Relaxed structures: B2NP

A uniaxial stress strained B2NP along [001]. Positive strain is tensile. Indices refer to the conventional cell of the ordered crystal (P-4m2). The atoms and the rest of the lattice relaxed, so that the only stress is the imposed one.

B2NP (P-4m2), -1% uniaxial strain along [001], relaxed in LDA (SIESTA):
{"group": "P-4m2", "cell": {"a": 2.877, "c": 4.082}, "sites": [["B", "2g", 0, 0.5, 0.2956], ["N", "1d", 0, 0, 0.5], ["P", "1b", 0.5, 0.5, 0]]}

B2NP (P-4m2), -0.5% uniaxial strain along [001], relaxed in r2SCAN (VASP):
{"group": "P-4m2", "cell": {"a": 2.905, "c": 4.115}, "sites": [["B", "2g", 0, 0.5, 0.2915], ["N", "1d", 0, 0, 0.5], ["P", "1b", 0.5, 0.5, 0]]}

B2NP (P-4m2), -0.5% uniaxial strain along [001], relaxed in PBEsol (Quantum ESPRESSO):
{"group": "P-4m2", "cell": {"a": 2.889, "c": 4.114}, "sites": [["B", "2g", 0, 0.5, 0.2945], ["N", "1d", 0, 0, 0.5], ["P", "1b", 0.5, 0.5, 0]]}

B2NP (P-4m2), -0.5% uniaxial strain along [001], relaxed in LDA (SIESTA):
{"group": "P-4m2", "cell": {"a": 2.874, "c": 4.102}, "sites": [["B", "2g", 0, 0.5, 0.2955], ["N", "1d", 0, 0, 0.5], ["P", "1b", 0.5, 0.5, 0]]}

B2NP (P-4m2), +0.5% uniaxial strain along [001], relaxed in r2SCAN (VASP):
{"group": "P-4m2", "cell": {"a": 2.899, "c": 4.157}, "sites": [["B", "2g", 0, 0.5, 0.2914], ["N", "1d", 0, 0, 0.5], ["P", "1b", 0.5, 0.5, 0]]}

B2NP (P-4m2), +0.5% uniaxial strain along [001], relaxed in PBEsol (Quantum ESPRESSO):
{"group": "P-4m2", "cell": {"a": 2.883, "c": 4.155}, "sites": [["B", "2g", 0, 0.5, 0.2944], ["N", "1d", 0, 0, 0.5], ["P", "1b", 0.5, 0.5, 0]]}

B2NP (P-4m2), +0.5% uniaxial strain along [001], relaxed in LDA (SIESTA):
{"group": "P-4m2", "cell": {"a": 2.868, "c": 4.144}, "sites": [["B", "2g", 0, 0.5, 0.2954], ["N", "1d", 0, 0, 0.5], ["P", "1b", 0.5, 0.5, 0]]}

B2NP (P-4m2), +1% uniaxial strain along [001], relaxed in LDA (SIESTA):
{"group": "P-4m2", "cell": {"a": 2.865, "c": 4.164}, "sites": [["B", "2g", 0, 0.5, 0.2953], ["N", "1d", 0, 0, 0.5], ["P", "1b", 0.5, 0.5, 0]]}

B2NP (P-4m2), +1% uniaxial strain along [001], other dimensions held, relaxed in r2SCAN (VASP):
{"group": "P-4m2", "cell": {"a": 2.902, "c": 4.177}, "sites": [["B", "2g", 0, 0.5, 0.2912], ["N", "1d", 0, 0, 0.5], ["P", "1b", 0.5, 0.5, 0]]}

B2NP (P-4m2), +1% uniaxial strain along [001], other dimensions held, relaxed in PBEsol (Quantum ESPRESSO):
{"group": "P-4m2", "cell": {"a": 2.886, "c": 4.176}, "sites": [["B", "2g", 0, 0.5, 0.2941], ["N", "1d", 0, 0, 0.5], ["P", "1b", 0.5, 0.5, 0]]}

B2NP (P-4m2), +1% uniaxial strain along [001], other dimensions held, relaxed in LDA (SIESTA):
{"group": "P-4m2", "cell": {"a": 2.87, "c": 4.164}, "sites": [["B", "2g", 0, 0.5, 0.2951], ["N", "1d", 0, 0, 0.5], ["P", "1b", 0.5, 0.5, 0]]}
